Relaxed structures: Y2CdGe2

In Y2CdGe2, one Ge atom in 12 was replaced by Ga or Sn. All runs used one cell of 30 atoms, in which the atoms and the lattice relaxed.

Ga substituting for Ge in Y2CdGe2 (P4/mbm), 1 in 12, relaxed in r2SCAN:
{"group": "Amm2", "cell": {"a": 12.63, "b": 10.293, "c": 10.341}, "sites": [["Cd", "4d", 0, 0.2455, 0.7523], ["Cd", "8f", 0.3328, 0.2499, 0.2497], ["Ga", "2a", 0, 0, 0.8783], ["Ge", "2a", 0, 0, 0.1208], ["Ge", "4c", 0.3335, 0, 0.121], ["Ge", "4c", 0.3337, 0, 0.8792], ["Ge", "4d", 0, 0.121, 0.5006], ["Ge", "8f", 0.3338, 0.1209, 0.4996], ["Y", "2b", 0.5, 0, 0.3207], ["Y", "2b", 0.5, 0, 0.6791], ["Y", "4c", 0.1659, 0, 0.3217], ["Y", "4c", 0.1675, 0, 0.6779], ["Y", "4e", 0.5, 0.1788, 0.9996], ["Y", "8f", 0.1671, 0.1779, 0.9998]]}

Ga substituting for Ge in Y2CdGe2 (P4/mbm), 1 in 12, relaxed in PBEsol:
{"group": "Amm2", "cell": {"a": 12.522, "b": 10.164, "c": 10.206}, "sites": [["Cd", "4d", 0, 0.2465, 0.7519], ["Cd", "8f", 0.3334, 0.2499, 0.2498], ["Ga", "2a", 0, 0, 0.8766], ["Ge", "2a", 0, 0, 0.122], ["Ge", "4c", 0.3335, 0, 0.1226], ["Ge", "4c", 0.3335, 0, 0.8776], ["Ge", "4d", 0, 0.1227, 0.5007], ["Ge", "8f", 0.3339, 0.1225, 0.4996], ["Y", "2b", 0.5, 0, 0.322], ["Y", "2b", 0.5, 0, 0.6779], ["Y", "4c", 0.1663, 0, 0.323], ["Y", "4c", 0.1678, 0, 0.6764], ["Y", "4e", 0.5, 0.1775, 0.9997], ["Y", "8f", 0.1674, 0.1769, 0]]}

Ga substituting for Ge in Y2CdGe2 (P4/mbm), 1 in 12, relaxed in HSE06:
{"group": "Amm2", "cell": {"a": 12.65, "b": 10.289, "c": 10.336}, "sites": [["Cd", "4d", 0, 0.2462, 0.752], ["Cd", "8f", 0.3332, 0.2499, 0.2497], ["Ga", "2a", 0, 0, 0.8778], ["Ge", "2a", 0, 0, 0.1215], ["Ge", "4c", 0.3335, 0, 0.1214], ["Ge", "4c", 0.3338, 0, 0.8789], ["Ge", "4d", 0, 0.1214, 0.5008], ["Ge", "8f", 0.3339, 0.1213, 0.4996], ["Y", "2b", 0.5, 0, 0.3213], ["Y", "2b", 0.5, 0, 0.6786], ["Y", "4c", 0.1661, 0, 0.3224], ["Y", "4c", 0.1678, 0, 0.6771], ["Y", "4e", 0.5, 0.1782, 0.9996], ["Y", "8f", 0.1674, 0.1774, 0.9998]]}

Sn substituting for Ge in Y2CdGe2 (P4/mbm), 1 in 12, relaxed in r2SCAN:
{"group": "Amm2", "cell": {"a": 12.642, "b": 10.361, "c": 10.4}, "sites": [["Cd", "4d", 0, 0.2464, 0.2485], ["Cd", "8f", 0.335, 0.25, 0.7504], ["Ge", "2a", 0, 0, 0.1285], ["Ge", "4c", 0.3339, 0, 0.1207], ["Ge", "4c", 0.3342, 0, 0.8795], ["Ge", "4d", 0, 0.1211, 0.5004], ["Ge", "8f", 0.3357, 0.1207, 0.4989], ["Sn", "2a", 0, 0, 0.8754], ["Y", "2b", 0.5, 0, 0.32], ["Y", "2b", 0.5, 0, 0.6796], ["Y", "4c", 0.1683, 0, 0.3222], ["Y", "4c", 0.1726, 0, 0.6739], ["Y", "4e", 0.5, 0.1784, 0.9999], ["Y", "8f", 0.1703, 0.1814, 0.0023]]}

Sn substituting for Ge in Y2CdGe2 (P4/mbm), 1 in 12, relaxed in PBEsol:
{"group": "Amm2", "cell": {"a": 12.534, "b": 10.229, "c": 10.266}, "sites": [["Cd", "4d", 0, 0.2462, 0.2484], ["Cd", "8f", 0.3352, 0.2499, 0.7503], ["Ge", "2a", 0, 0, 0.1294], ["Ge", "4c", 0.3339, 0, 0.1222], ["Ge", "4c", 0.334, 0, 0.8782], ["Ge", "4d", 0, 0.1225, 0.5005], ["Ge", "8f", 0.3358, 0.1221, 0.4988], ["Sn", "2a", 0, 0, 0.874], ["Y", "2b", 0.5, 0, 0.321], ["Y", "2b", 0.5, 0, 0.6786], ["Y", "4c", 0.1683, 0, 0.3233], ["Y", "4c", 0.1727, 0, 0.6728], ["Y", "4e", 0.5, 0.1773, 0], ["Y", "8f", 0.1702, 0.1803, 0.0024]]}

Sn substituting for Ge in Y2CdGe2 (P4/mbm), 1 in 12, relaxed in HSE06:
{"group": "Amm2", "cell": {"a": 12.65, "b": 10.356, "c": 10.392}, "sites": [["Cd", "4d", 0, 0.2465, 0.2485], ["Cd", "8f", 0.335, 0.25, 0.7504], ["Ge", "2a", 0, 0, 0.1285], ["Ge", "4c", 0.3339, 0, 0.121], ["Ge", "4c", 0.3341, 0, 0.8792], ["Ge", "4d", 0, 0.1214, 0.5003], ["Ge", "8f", 0.3357, 0.121, 0.4989], ["Sn", "2a", 0, 0, 0.8753], ["Y", "2b", 0.5, 0, 0.3206], ["Y", "2b", 0.5, 0, 0.6791], ["Y", "4c", 0.1682, 0, 0.3227], ["Y", "4c", 0.1724, 0, 0.6735], ["Y", "4e", 0.5, 0.1779, 0.9999], ["Y", "8f", 0.1702, 0.1808, 0.0022]]}
